Relaxed structures: MgMn2SnO6

One point defect at a time was put into MgMn2SnO6: Mn vacancy (site 1 of 2); Sn-on-Mn antisite (site 1 of 2). The perfect cell has 40 atoms. Its lattice was held, and the atoms relaxed.

MgMn2SnO6 (R3), spin-polarized, relaxed in r2SCAN+rVV10:
{"group": "R3", "cell": {"a": 5.142, "c": 13.942}, "sites": [["Mg", "3a", 0, 0, 0.9997], ["Mn", "3a", 0, 0, 0.2863], ["Mn", "3a", 0, 0, 0.7951], ["O", "9b", 0.0025, 0.2939, 0.8868], ["O", "9b", 0.0076, 0.6368, 0.0593], ["Sn", "3a", 0, 0, 0.4918]]}

A neutral Mn vacancy (site 1 of 2) in MgMn2SnO6 (R3), 40-atom cell, spin-polarized, relaxed in r2SCAN:
{"group": "R3", "cell": {"a": 10.305, "c": 13.997}, "sites": [["Mg", "3a", 0, 0, 0.9875], ["Mg", "9b", 0.0003, 0.4988, 0.9988], ["Mn", "3a", 0, 0, 0.284], ["Mn", "9b", 0.0004, 0.4981, 0.295], ["Mn", "9b", 0.0048, 0.5027, 0.7932], ["O", "9b", 0.0168, 0.8325, 0.2177], ["O", "9b", 0.0182, 0.3385, 0.2194], ["O", "9b", 0.0204, 0.6756, 0.7258], ["O", "9b", 0.0291, 0.1945, 0.7135], ["O", "9b", 0.1535, 0.4821, 0.7256], ["O", "9b", 0.1586, 0.6799, 0.2206], ["O", "9b", 0.163, 0.0197, 0.3923], ["O", "9b", 0.1694, 0.1499, 0.8987], ["Sn", "3a", 0, 0, 0.4945], ["Sn", "9b", 0.0223, 0.5133, 0.4948]]}

A neutral Mn vacancy (site 1 of 2) in MgMn2SnO6 (R3), 40-atom cell, spin-polarized, relaxed in PBEsol:
{"group": "R3", "cell": {"a": 10.289, "c": 13.885}, "sites": [["Mg", "3a", 0, 0, 0.9886], ["Mg", "9b", 0.0007, 0.4997, 0.9993], ["Mn", "3a", 0, 0, 0.2871], ["Mn", "9b", 0.001, 0.4981, 0.2955], ["Mn", "9b", 0.0051, 0.503, 0.792], ["O", "9b", 0.0169, 0.8372, 0.2186], ["O", "9b", 0.0206, 0.3427, 0.2196], ["O", "9b", 0.0228, 0.677, 0.7248], ["O", "9b", 0.029, 0.193, 0.7136], ["O", "9b", 0.1518, 0.4798, 0.7238], ["O", "9b", 0.1547, 0.6774, 0.2208], ["O", "9b", 0.1613, 0.0206, 0.3901], ["O", "9b", 0.1702, 0.1485, 0.8987], ["Sn", "3a", 0, 0, 0.4967], ["Sn", "9b", 0.0215, 0.5121, 0.4965]]}

A neutral Mn vacancy (site 1 of 2) in MgMn2SnO6 (R3), 40-atom cell, spin-polarized, relaxed in r2SCAN+rVV10:
{"group": "R3", "cell": {"a": 10.284, "c": 13.942}, "sites": [["Mg", "3a", 0, 0, 0.9878], ["Mg", "9b", 0.0005, 0.4992, 0.999], ["Mn", "3a", 0, 0, 0.2842], ["Mn", "9b", 0.0008, 0.498, 0.2951], ["Mn", "9b", 0.0049, 0.5029, 0.793], ["O", "9b", 0.0163, 0.8324, 0.2178], ["O", "9b", 0.0187, 0.339, 0.2196], ["O", "9b", 0.0207, 0.6759, 0.7254], ["O", "9b", 0.0284, 0.1933, 0.7137], ["O", "9b", 0.1534, 0.4818, 0.7252], ["O", "9b", 0.1579, 0.6794, 0.2206], ["O", "9b", 0.1629, 0.0196, 0.3919], ["O", "9b", 0.1694, 0.1487, 0.8983], ["Sn", "3a", 0, 0, 0.4949], ["Sn", "9b", 0.0229, 0.5134, 0.4953]]}

A neutral Sn-on-Mn antisite (site 1 of 2) in MgMn2SnO6 (R3), 40-atom cell, spin-polarized, relaxed in r2SCAN:
{"group": "R3", "cell": {"a": 10.305, "c": 13.997}, "sites": [["Mg", "3a", 0, 0, 0.0017], ["Mg", "9b", 0.0051, 0.5027, 0.998], ["Mn", "3a", 0, 0, 0.2875], ["Mn", "9b", 0.1661, 0.8319, 0.1288], ["Mn", "9b", 0.1676, 0.3354, 0.6171], ["O", "9b", 0.0101, 0.8548, 0.8904], ["O", "9b", 0.0157, 0.1816, 0.7247], ["O", "9b", 0.0172, 0.6715, 0.7282], ["O", "9b", 0.0225, 0.3344, 0.2191], ["O", "9b", 0.0228, 0.8371, 0.2208], ["O", "9b", 0.1529, 0.4856, 0.7269], ["O", "9b", 0.1627, 0.0168, 0.3924], ["O", "9b", 0.1667, 0.6867, 0.2206], ["Sn", "3a", 0, 0, 0.4914], ["Sn", "3a", 0, 0, 0.7894], ["Sn", "9b", 0.1691, 0.341, 0.8245]]}

A neutral Sn-on-Mn antisite (site 1 of 2) in MgMn2SnO6 (R3), 40-atom cell, spin-polarized, relaxed in PBEsol:
{"group": "R3", "cell": {"a": 10.289, "c": 13.885}, "sites": [["Mg", "3a", 0, 0, 0.0029], ["Mg", "9b", 0.0056, 0.5038, 0.998], ["Mn", "3a", 0, 0, 0.2908], ["Mn", "9b", 0.1658, 0.8314, 0.1268], ["Mn", "9b", 0.167, 0.3351, 0.6203], ["O", "9b", 0.0059, 0.8514, 0.8912], ["O", "9b", 0.016, 0.1824, 0.7239], ["O", "9b", 0.0208, 0.6747, 0.7259], ["O", "9b", 0.0236, 0.8429, 0.2213], ["O", "9b", 0.024, 0.34, 0.2197], ["O", "9b", 0.1517, 0.4819, 0.7242], ["O", "9b", 0.1602, 0.0175, 0.3899], ["O", "9b", 0.1609, 0.6816, 0.2212], ["Sn", "3a", 0, 0, 0.4942], ["Sn", "3a", 0, 0, 0.7889], ["Sn", "9b", 0.1688, 0.3417, 0.8272]]}

A neutral Sn-on-Mn antisite (site 1 of 2) in MgMn2SnO6 (R3), 40-atom cell, spin-polarized, relaxed in r2SCAN+rVV10:
{"group": "R3", "cell": {"a": 10.284, "c": 13.942}, "sites": [["Mg", "3a", 0, 0, 0.0018], ["Mg", "9b", 0.0051, 0.5029, 0.998], ["Mn", "3a", 0, 0, 0.2878], ["Mn", "9b", 0.1661, 0.8317, 0.1284], ["Mn", "9b", 0.1676, 0.3356, 0.6174], ["O", "9b", 0.01, 0.8548, 0.8907], ["O", "9b", 0.0154, 0.1817, 0.7246], ["O", "9b", 0.0173, 0.6719, 0.7279], ["O", "9b", 0.0228, 0.3351, 0.2193], ["O", "9b", 0.023, 0.8377, 0.2209], ["O", "9b", 0.1529, 0.4854, 0.7265], ["O", "9b", 0.1625, 0.0168, 0.392], ["O", "9b", 0.1662, 0.6862, 0.2208], ["Sn", "3a", 0, 0, 0.4918], ["Sn", "3a", 0, 0, 0.7892], ["Sn", "9b", 0.169, 0.3411, 0.8249]]}
